Crystal record: RbRuO3 (P21/c)

This crystal was derived from KRuO3 (P21/c) by replacing K by Rb. Under PBEsol, the cell relaxed in another spin state than its last run found. The relaxed state has a net moment of 4.0 μB per cell, against 1.0, and lies 0.039 eV per cell higher. The last PBEsol run on this cell left a force of 0.48 eV/Å and a stress of 1.0 GPa, so it isn't at rest in the electronic state that this run found.

How was it computed?
We optimised the atoms and lattice with plane-wave PBEsol in our DFT code, keeping the symmetry. We then ran r2SCAN (VASP) on the result.

Computing times, on virtual CPUs of a shared AMD EPYC server
Method | k-points | One run
PBEsol (our DFT code) | 3×4×2 | 93 s on 1 CPU
r2SCAN (VASP) | 3×4×2 | not given
HSE06 (VASP) | 2×2×1 | not given
One run is the wall time to compute the 20-atom cell from scratch, at fixed geometry with those k-points, plus any analysis of its bands, orbitals and charges, which differs between methods.

Bulk RbRuO3 was computed with parallel spins. At its relaxed geometry under PBEsol, the lower of two antiparallel starts ends about 65 meV per magnetic atom lower, so the moment, gap and stability given are not the ground state's.

Where are the atoms?
The crystal is monoclinic (P21/c). Its primitive cell in extended XYZ format, in Å:
20
Lattice="7.273 0 0.038 0 5.4842 0 -5.362 0 10.4613" pbc="T T T"
O 1.319 1.37 0.256
O 0.592 4.114 10.243
O 3.273 4.112 5.013
O -1.362 1.372 5.486
O 0.52 3.006 4.128
O 1.391 2.478 6.371
O 4.072 0.264 1.14
O -2.161 5.22 9.359
O 1.21 0.269 4.06
O 0.701 5.215 6.439
O 3.382 3.011 1.209
O -1.471 2.473 9.291
Rb -1.894 4.017 6.851
Rb 3.805 1.468 3.649
Rb 1.124 1.275 8.879
Rb 0.787 4.21 1.62
Ru 0.369 1.368 5.296
Ru 1.542 4.116 5.203
Ru -1.139 4.11 10.434
Ru 3.05 1.374 0.065

What does the calculation predict?
Property | PBEsol | r2SCAN
Band gap (eV) | 0.00 | 0.79
Formation energy (eV/atom) | −1.241 | n/a
Spin moment per atom (μB) | 0.05 | 0.20
Volume per atom (Å³) | 20.92 | n/a

It has no band gap in PBEsol. With 4×5×3 k-points in place of 3×4×2, PBEsol converged to another spin state. The hybrid r2SCAN0 in the program VASP has no result, as it ends with partly filled bands, in which exact exchange at long range can trap a run. The machine-learned potential MACE-MPA-0+D3(BJ) has no result, as it relaxes the parent to another structure.